Relaxed structures: K4Zn2PbSn

In K4Zn2PbSn, a fraction x of the Zn atoms was replaced by Cd. Every composition used one cell of 8 atoms with 2 of these sites, and the atoms and the lattice relaxed.

K4Zn2PbSn (Amm2), relaxed in r2SCAN (GPAW):
{"group": "Amm2", "cell": {"a": 6.357, "b": 10.894, "c": 8.231}, "sites": [["K", "4d", 0, 0.1691, 0.0061], ["K", "4e", 0.5, 0.1708, 0.3042], ["Pb", "2a", 0, 0, 0.4038], ["Sn", "2b", 0.5, 0, 0.9089], ["Zn", "4c", 0.2524, 0, 0.6591]]}

K4ZnCdPbSn (Cm), relaxed in r2SCAN (GPAW):
{"group": "Cm", "cell": {"a": 8.447, "b": 10.916, "c": 6.377, "beta": 91.3}, "sites": [["Cd", "2a", 0.3414, 0, 0.252], ["K", "4b", 0.1998, 0.3275, 0.4996], ["K", "4b", 0.4897, 0.329, 0.0002], ["Pb", "2a", 0.1037, 0.5, 0.9867], ["Sn", "2a", 0.0843, 0, 0.5127], ["Zn", "2a", 0.3401, 0, 0.749]]}

K4Cd2PbSn (Amm2), relaxed in r2SCAN (GPAW):
{"group": "Amm2", "cell": {"a": 6.446, "b": 10.938, "c": 8.599}, "sites": [["Cd", "4c", 0.2508, 0, 0.6592], ["K", "4d", 0, 0.1721, 0.0111], ["K", "4e", 0.5, 0.1734, 0.2997], ["Pb", "2a", 0, 0, 0.3881], ["Sn", "2b", 0.5, 0, 0.9234]]}
